Relaxed structures: InAlSb2

One point defect at a time was put into InAlSb2: In vacancy; Sb vacancy (next to 1 Al and 3 In). The perfect cell has 28 atoms. Its lattice was held, and the atoms relaxed.

A neutral In vacancy in InAlSb2 (R3m), 28-atom cell, relaxed in PBEsol:
{"group": "R3", "cell": {"a": 11.853, "c": 21.938}, "sites": [["Al", "3a", 0, 0, 0.4994], ["Al", "9b", 0.046, 0.2297, 0.1651], ["Al", "9b", 0.147, 0.7129, 0.5018], ["In", "9b", 0.065, 0.2537, 0.6647], ["In", "9b", 0.1396, 0.7243, 0.0015], ["Sb", "3a", 0, 0, 0.1171], ["Sb", "3a", 0, 0, 0.6217], ["Sb", "9b", 0.0486, 0.2408, 0.7943], ["Sb", "9b", 0.0546, 0.2419, 0.2877], ["Sb", "9b", 0.1395, 0.7131, 0.1312], ["Sb", "9b", 0.1808, 0.6993, 0.6241]]}

A neutral Sb vacancy (next to 1 Al and 3 In) in InAlSb2 (R3m), 28-atom cell, spin-polarized, relaxed in PBEsol:
{"group": "R3", "cell": {"a": 11.853, "c": 21.938}, "sites": [["Al", "3a", 0, 0, 0.3357], ["Al", "9b", 0.0449, 0.2396, 0.0242], ["Al", "9b", 0.1466, 0.7161, 0.3616], ["In", "3a", 0, 0, 0.8594], ["In", "9b", 0.033, 0.176, 0.5231], ["In", "9b", 0.1475, 0.7246, 0.8537], ["Sb", "3a", 0, 0, 0.989], ["Sb", "9b", 0.0486, 0.2338, 0.6528], ["Sb", "9b", 0.0607, 0.2566, 0.1461], ["Sb", "9b", 0.1387, 0.7143, 0.9851], ["Sb", "9b", 0.1473, 0.7348, 0.4829]]}
